Relaxed structures: MoC

Films of MoC with (11-20) faces were cut to different thicknesses. Each has the bulk's composition, and bare surfaces. The in-plane lattice was held at the bulk's, and all atoms relaxed.

The (11-20) surface of MoC (P-6m2), 5.8 Å film, relaxed in LDA (CP2K):
8
Lattice="2.7963 0 0 0 4.989 0 0 0 17.3767" pbc="T T F"
Mo 0 2.598 6.63
C 1.398 4.045 6.698
Mo 0 0.012 7.97
C 1.398 1.661 7.957
Mo 0 2.506 9.407
C 1.398 4.155 9.42
Mo 0 0.103 10.747
C 1.398 1.55 10.679

The (11-20) surface of MoC (P-6m2), 7.3 Å film, relaxed in LDA (CP2K):
10
Lattice="2.7963 0 0 0 4.989 0 0 0 18.8357" pbc="T T F"
Mo 0 2.585 6.628
C 1.398 4.035 6.708
Mo 0 0.015 7.982
C 1.398 1.665 7.971
Mo 0 2.51 9.418
C 1.398 4.174 9.418
Mo 0 0.015 10.853
C 1.398 1.665 10.864
C 1.398 4.035 12.127
Mo 0 2.585 12.208

The (11-20) surface of MoC (P-6m2), 8.8 Å film, relaxed in PBE (VASP):
12
Lattice="2.8262 0 0 0 5.0538 0 0 0 20.2946" pbc="T T F"
Mo 0 2.622 6.592
C 1.413 4.078 6.674
Mo 0 0.01 7.961
C 1.413 1.683 7.958
Mo 0 2.543 9.424
C 1.413 4.226 9.421
Mo 0 0.016 10.871
C 1.413 1.699 10.873
Mo 0 2.537 12.334
C 1.413 4.21 12.337
C 1.413 1.551 13.621
Mo 0 0.095 13.702

The (11-20) surface of MoC (P-6m2), 8.8 Å film, relaxed in LDA (CP2K):
12
Lattice="2.7963 0 0 0 4.989 0 0 0 20.2946" pbc="T T F"
Mo 0 2.58 6.633
C 1.398 4.028 6.717
Mo 0 0.011 7.988
C 1.398 1.665 7.988
Mo 0 2.511 9.433
C 1.398 4.173 9.43
Mo 0 0.017 10.861
C 1.398 1.678 10.865
Mo 0 2.505 12.307
C 1.398 4.159 12.306
C 1.398 1.533 13.577
Mo 0 0.085 13.662

The (11-20) surface of MoC (P-6m2), 10.2 Å film, relaxed in PBE (VASP):
14
Lattice="2.8262 0 0 0 5.0538 0 0 0 21.7535" pbc="T T F"
Mo 0 2.616 6.591
C 1.413 4.074 6.676
Mo 0 0.006 7.959
C 1.413 1.682 7.955
Mo 0 2.54 9.421
C 1.413 4.225 9.427
Mo 0 0.021 10.877
C 1.413 1.703 10.877
Mo 0 2.54 12.332
C 1.413 4.225 12.327
Mo 0 0.006 13.795
C 1.413 1.682 13.798
C 1.413 4.074 15.078
Mo 0 2.616 15.162

The (11-20) surface of MoC (P-6m2), 10.2 Å film, relaxed in LDA (CP2K):
14
Lattice="2.7963 0 0 0 4.989 0 0 0 21.7535" pbc="T T F"
Mo 0 2.574 6.641
C 1.398 4.023 6.729
Mo 0 0.007 7.995
C 1.398 1.663 7.996
Mo 0 2.508 9.44
C 1.398 4.171 9.444
Mo 0 0.021 10.877
C 1.398 1.681 10.877
Mo 0 2.508 12.314
C 1.398 4.171 12.309
Mo 0 0.007 13.758
C 1.398 1.663 13.758
C 1.398 4.023 15.024
Mo 0 2.574 15.113
